Relaxed structures: Ga2AlN3

One point defect at a time was put into Ga2AlN3: N vacancy (site 2 of 3); Ga vacancy (site 2 of 3); Ga vacancy (site 3 of 3). The perfect cell has 48 atoms. Its lattice was held, and the atoms relaxed.

A neutral N vacancy (site 2 of 3) in Ga2AlN3 (P-4m2), 48-atom cell, spin-polarized, relaxed in r2SCAN:
{"group": "Imm2", "cell": {"a": 6.306, "b": 6.306, "c": 26.681}, "sites": [["Al", "4d", 0, 0.2482, 0.417], ["Al", "4d", 0, 0.2497, 0.0824], ["Al", "4d", 0, 0.2497, 0.9168], ["Al", "4d", 0, 0.2503, 0.5825], ["Ga", "4c", 0.2427, 0.5, 0.3377], ["Ga", "4c", 0.2483, 0.5, 0.8345], ["Ga", "4c", 0.2492, 0.5, 0.4998], ["Ga", "4c", 0.2494, 0, 0.4999], ["Ga", "4c", 0.2496, 0.5, 0.6652], ["Ga", "4c", 0.2498, 0.5, 0.1649], ["Ga", "4d", 0, 0.248, 0.7505], ["Ga", "4d", 0, 0.2507, 0.2501], ["N", "2a", 0, 0, 0.0425], ["N", "2a", 0, 0, 0.2076], ["N", "2a", 0, 0, 0.3774], ["N", "2a", 0, 0, 0.5429], ["N", "2a", 0, 0, 0.7074], ["N", "2a", 0, 0, 0.8784], ["N", "2b", 0, 0.5, 0.0427], ["N", "2b", 0, 0.5, 0.2074], ["N", "2b", 0, 0.5, 0.5429], ["N", "2b", 0, 0.5, 0.708], ["N", "2b", 0, 0.5, 0.878], ["N", "8e", 0.2489, 0.2506, 0.4564], ["N", "8e", 0.2489, 0.2519, 0.2929], ["N", "8e", 0.2499, 0.2498, 0.1217]]}

A neutral N vacancy (site 2 of 3) in Ga2AlN3 (P-4m2), 48-atom cell, spin-polarized, relaxed in PBEsol:
{"group": "Imm2", "cell": {"a": 6.311, "b": 6.311, "c": 26.683}, "sites": [["Al", "4d", 0, 0.2497, 0.5826], ["Al", "4d", 0, 0.2502, 0.0824], ["Al", "4d", 0, 0.2503, 0.9168], ["Al", "4d", 0, 0.2508, 0.4168], ["Ga", "4c", 0.2426, 0, 0.3377], ["Ga", "4c", 0.2484, 0, 0.8345], ["Ga", "4c", 0.249, 0.5, 0.4998], ["Ga", "4c", 0.2492, 0, 0.4998], ["Ga", "4c", 0.2496, 0, 0.6652], ["Ga", "4c", 0.2498, 0, 0.1649], ["Ga", "4d", 0, 0.2493, 0.2501], ["Ga", "4d", 0, 0.2522, 0.7506], ["N", "2a", 0, 0, 0.0425], ["N", "2a", 0, 0, 0.2074], ["N", "2a", 0, 0, 0.5428], ["N", "2a", 0, 0, 0.7081], ["N", "2a", 0, 0, 0.8778], ["N", "2b", 0, 0.5, 0.0424], ["N", "2b", 0, 0.5, 0.2077], ["N", "2b", 0, 0.5, 0.3772], ["N", "2b", 0, 0.5, 0.5428], ["N", "2b", 0, 0.5, 0.7075], ["N", "2b", 0, 0.5, 0.8782], ["N", "8e", 0.2487, 0.2478, 0.293], ["N", "8e", 0.2488, 0.2493, 0.4564], ["N", "8e", 0.2499, 0.2502, 0.1219]]}

A neutral Ga vacancy (site 2 of 3) in Ga2AlN3 (P-4m2), 48-atom cell, spin-polarized, relaxed in r2SCAN:
{"group": "I-4m2", "cell": {"a": 6.306, "c": 26.681}, "sites": [["Al", "4e", 0, 0, 0.1676], ["Al", "4e", 0, 0, 0.3305], ["Al", "4f", 0, 0.5, 0.1686], ["Al", "4f", 0, 0.5, 0.6674], ["Ga", "2b", 0, 0, 0.5], ["Ga", "4f", 0, 0.5, 0.5045], ["Ga", "8h", 0.2492, 0.2508, 0.75], ["Ga", "16j", 0.2452, 0.2493, 0.4137], ["N", "8i", 0, 0.246, 0.5439], ["N", "8i", 0, 0.2467, 0.3691], ["N", "8i", 0, 0.2487, 0.2074], ["N", "8i", 0, 0.249, 0.8722], ["N", "8i", 0, 0.2523, 0.7073], ["N", "8i", 0, 0.2918, 0.0473]]}

A neutral Ga vacancy (site 2 of 3) in Ga2AlN3 (P-4m2), 48-atom cell, spin-polarized, relaxed in PBEsol:
{"group": "I-4m2", "cell": {"a": 6.311, "c": 26.683}, "sites": [["Al", "4e", 0, 0, 0.0814], ["Al", "4e", 0, 0, 0.4173], ["Al", "4f", 0, 0.5, 0.0804], ["Al", "4f", 0, 0.5, 0.5824], ["Ga", "2c", 0, 0.5, 0.25], ["Ga", "4e", 0, 0, 0.2547], ["Ga", "8g", 0.2492, 0.2492, 0.5], ["Ga", "16j", 0.2449, 0.2505, 0.1637], ["N", "8i", 0, 0.2067, 0.7974], ["N", "8i", 0, 0.2475, 0.4574], ["N", "8i", 0, 0.251, 0.6224], ["N", "8i", 0, 0.2514, 0.9575], ["N", "8i", 0, 0.2534, 0.1192], ["N", "8i", 0, 0.2542, 0.2939]]}

A neutral Ga vacancy (site 3 of 3) in Ga2AlN3 (P-4m2), 48-atom cell, spin-polarized, relaxed in r2SCAN:
{"group": "I-4m2", "cell": {"a": 6.306, "c": 26.681}, "sites": [["Al", "16j", 0.2474, 0.2505, 0.5829], ["Ga", "2b", 0, 0, 0.5], ["Ga", "4e", 0, 0, 0.1648], ["Ga", "4e", 0, 0, 0.3343], ["Ga", "4f", 0, 0.5, 0.1649], ["Ga", "4f", 0, 0.5, 0.5017], ["Ga", "4f", 0, 0.5, 0.6652], ["Ga", "8h", 0.2497, 0.2503, 0.25], ["N", "8i", 0, 0.2484, 0.3772], ["N", "8i", 0, 0.2489, 0.5434], ["N", "8i", 0, 0.2498, 0.2075], ["N", "8i", 0, 0.2505, 0.7078], ["N", "8i", 0, 0.2506, 0.8779], ["N", "8i", 0, 0.2742, 0.0468]]}

A neutral Ga vacancy (site 3 of 3) in Ga2AlN3 (P-4m2), 48-atom cell, spin-polarized, relaxed in PBEsol:
{"group": "I-4m2", "cell": {"a": 6.311, "c": 26.683}, "sites": [["Al", "16j", 0.2479, 0.2505, 0.5827], ["Ga", "2b", 0, 0, 0.5], ["Ga", "4e", 0, 0, 0.1648], ["Ga", "4e", 0, 0, 0.3342], ["Ga", "4f", 0, 0.5, 0.165], ["Ga", "4f", 0, 0.5, 0.5015], ["Ga", "4f", 0, 0.5, 0.6651], ["Ga", "8h", 0.2496, 0.2504, 0.25], ["N", "8i", 0, 0.2484, 0.377], ["N", "8i", 0, 0.2488, 0.5433], ["N", "8i", 0, 0.2498, 0.2076], ["N", "8i", 0, 0.2504, 0.8777], ["N", "8i", 0, 0.2506, 0.7078], ["N", "8i", 0, 0.2743, 0.0467]]}
